Relaxed structures: CoSi2

The crystal structure of CoSi2 was changed from fluorite to AlB2 type or MoSi2 type. The composition was held, and the atoms and the lattice relaxed within each structure's symmetry.

CoSi2 (P6/mmm), spin-polarized, unstable to distortion according to a learned potential, relaxed in PBE:
{"group": "P6/mmm", "cell": {"a": 4.168, "c": 2.493}, "sites": [["Co", "1a", 0, 0, 0], ["Si", "2d", "1/3", "2/3", 0.5]]}
